Relaxed structures: Mg2Au2Ga

The crystal structure of Mg2Au2Ga was changed from Immm to P4/mbm or Fdd2. The composition was held, and the atoms and the lattice relaxed within each structure's symmetry.

Mg2Au2Ga (Immm), relaxed in r2SCAN (VASP):
{"group": "Immm", "cell": {"a": 4.26, "b": 5.585, "c": 7.871}, "sites": [["Au", "4g", 0, 0.2601, 0], ["Ga", "2b", 0, 0.5, 0.5], ["Mg", "4i", 0, 0, 0.309]]}

Mg2Au2Ga (Immm), relaxed in PBEsol (GPAW):
{"group": "Immm", "cell": {"a": 4.258, "b": 5.601, "c": 7.855}, "sites": [["Au", "4g", 0, 0.2606, 0], ["Ga", "2b", 0, 0.5, 0.5], ["Mg", "4i", 0, 0, 0.3085]]}

Mg2Au2Ga (Immm), relaxed in BEEF-vdW (VASP):
{"group": "Immm", "cell": {"a": 4.299, "b": 5.836, "c": 7.897}, "sites": [["Au", "4g", 0, 0.2648, 0], ["Ga", "2b", 0, 0.5, 0.5], ["Mg", "4i", 0, 0, 0.3066]]}

Mg2Au2Ga (Immm), relaxed in LDA (SIESTA):
{"group": "Immm", "cell": {"a": 4.215, "b": 5.564, "c": 7.751}, "sites": [["Au", "4g", 0, 0.2615, 0], ["Ga", "2b", 0, 0.5, 0.5], ["Mg", "4i", 0, 0, 0.309]]}

Mg2Au2Ga (P4/mbm), unstable to distortion according to a learned potential, relaxed in PBEsol (GPAW):
{"group": "P4/mbm", "cell": {"a": 7.068, "c": 3.693}, "sites": [["Au", "4h", 0.1439, 0.3561, 0.5], ["Ga", "2b", 0, 0, 0.5], ["Mg", "4g", 0.1576, 0.6576, 0]]}

Mg2Au2Ga (P4/mbm), unstable to distortion according to a learned potential, relaxed in LDA (SIESTA):
{"group": "P4/mbm", "cell": {"a": 7.129, "c": 3.48}, "sites": [["Au", "4h", 0.143, 0.357, 0.5], ["Ga", "2b", 0, 0, 0.5], ["Mg", "4g", 0.1566, 0.6566, 0]]}

Mg2Au2Ga (Fdd2), relaxed in PBEsol (GPAW):
{"group": "Fdd2", "cell": {"a": 9.562, "b": 14.206, "c": 5.425}, "sites": [["Au", "16b", 0.068, 0.3798, 0.9659], ["Ga", "8a", 0, 0, 0.8258], ["Mg", "16b", 0.0732, 0.3, 0.4866]]}

Mg2Au2Ga (Fdd2), relaxed in BEEF-vdW (VASP):
{"group": "Fdd2", "cell": {"a": 9.835, "b": 14.25, "c": 5.535}, "sites": [["Au", "16b", 0.0648, 0.381, 0.9612], ["Ga", "8a", 0, 0, 0.8391], ["Mg", "16b", 0.0694, 0.3012, 0.4846]]}

Mg2Au2Ga (Fdd2), relaxed in LDA (SIESTA):
{"group": "Fdd2", "cell": {"a": 9.498, "b": 13.787, "c": 5.373}, "sites": [["Au", "16b", 0.066, 0.3843, 0.9623], ["Ga", "8a", 0, 0, 0.8361], ["Mg", "16b", 0.0679, 0.3009, 0.485]]}
